Relaxed structures: AgGaS2

In AgGaS2, one Ga atom in 8 was replaced by Sb, Pt or Bi. All runs used one cell of 32 atoms, in which the atoms and the lattice relaxed.

Sb substituting for Ga in AgGaS2 (I-42d), 1 in 8, relaxed in r2SCAN (VASP):
{"group": "I-4", "cell": {"a": 8.152, "c": 21.314}, "sites": [["Ag", "4e", 0, 0, 0.2443], ["Ag", "4f", 0, 0.5, 0.5094], ["Ag", "8g", 0.2455, 0.7534, 0.8766], ["Ga", "2a", 0, 0, 0], ["Ga", "2b", 0, 0, 0.5], ["Ga", "2c", 0, 0.5, 0.25], ["Ga", "8g", 0.2334, 0.2561, 0.3794], ["S", "8g", 0.0093, 0.239, 0.4431], ["S", "8g", 0.0201, 0.7271, 0.1865], ["S", "8g", 0.0221, 0.7609, 0.6783], ["S", "8g", 0.0271, 0.2246, 0.936], ["Sb", "2d", 0, 0.5, 0.75]]}

Sb substituting for Ga in AgGaS2 (I-42d), 1 in 8, relaxed in PBEsol (VASP):
{"group": "I-4", "cell": {"a": 8.014, "c": 21.448}, "sites": [["Ag", "4e", 0, 0, 0.2449], ["Ag", "4f", 0, 0.5, 0.5082], ["Ag", "8g", 0.246, 0.7534, 0.8762], ["Ga", "2a", 0, 0, 0], ["Ga", "2b", 0, 0, 0.5], ["Ga", "2c", 0, 0.5, 0.25], ["Ga", "8g", 0.2343, 0.2561, 0.3794], ["S", "8g", 0.006, 0.2419, 0.4427], ["S", "8g", 0.0169, 0.7309, 0.1866], ["S", "8g", 0.019, 0.7637, 0.6785], ["S", "8g", 0.0228, 0.2283, 0.936], ["Sb", "2d", 0, 0.5, 0.75]]}

Pt substituting for Ga in AgGaS2 (I-42d), 1 in 8, spin-polarized, relaxed in PBEsol (VASP) (doubtful):
{"group": "I-4", "cell": {"a": 7.97, "c": 21.07}, "sites": [["Ag", "4e", 0, 0, 0.2544], ["Ag", "4f", 0, 0.5, 0.5035], ["Ag", "8g", 0.2477, 0.7517, 0.3757], ["Ga", "2a", 0, 0, 0], ["Ga", "2b", 0, 0, 0.5], ["Ga", "2c", 0, 0.5, 0.25], ["Ga", "8g", 0.2458, 0.2486, 0.3745], ["Pt", "2d", 0, 0.5, 0.75], ["S", "8g", 0.0138, 0.7375, 0.6871], ["S", "8g", 0.0142, 0.2372, 0.4391], ["S", "8g", 0.0152, 0.7358, 0.188], ["S", "8g", 0.0173, 0.2323, 0.9363]]}

Bi substituting for Ga in AgGaS2 (I-42d), 1 in 8, relaxed in r2SCAN (VASP):
{"group": "I-4", "cell": {"a": 8.16, "c": 21.357}, "sites": [["Ag", "4e", 0, 0, 0.2437], ["Ag", "4f", 0, 0.5, 0.5105], ["Ag", "8g", 0.2445, 0.2461, 0.1226], ["Bi", "2d", 0, 0.5, 0.75], ["Ga", "2a", 0, 0, 0], ["Ga", "2b", 0, 0, 0.5], ["Ga", "2c", 0, 0.5, 0.25], ["Ga", "8g", 0.2322, 0.2562, 0.3798], ["S", "8g", 0.0094, 0.24, 0.4439], ["S", "8g", 0.0207, 0.7268, 0.1865], ["S", "8g", 0.0212, 0.7655, 0.6767], ["S", "8g", 0.0276, 0.2239, 0.9358]]}

Bi substituting for Ga in AgGaS2 (I-42d), 1 in 8, relaxed in PBEsol (VASP):
{"group": "I-4", "cell": {"a": 8.024, "c": 21.488}, "sites": [["Ag", "4e", 0, 0, 0.2444], ["Ag", "4f", 0, 0.5, 0.5093], ["Ag", "8g", 0.2445, 0.247, 0.123], ["Bi", "2d", 0, 0.5, 0.75], ["Ga", "2a", 0, 0, 0], ["Ga", "2b", 0, 0, 0.5], ["Ga", "2c", 0, 0.5, 0.25], ["Ga", "8g", 0.2333, 0.2561, 0.3797], ["S", "8g", 0.0065, 0.2429, 0.4435], ["S", "8g", 0.0175, 0.7306, 0.1866], ["S", "8g", 0.0181, 0.7683, 0.677], ["S", "8g", 0.023, 0.2275, 0.9358]]}
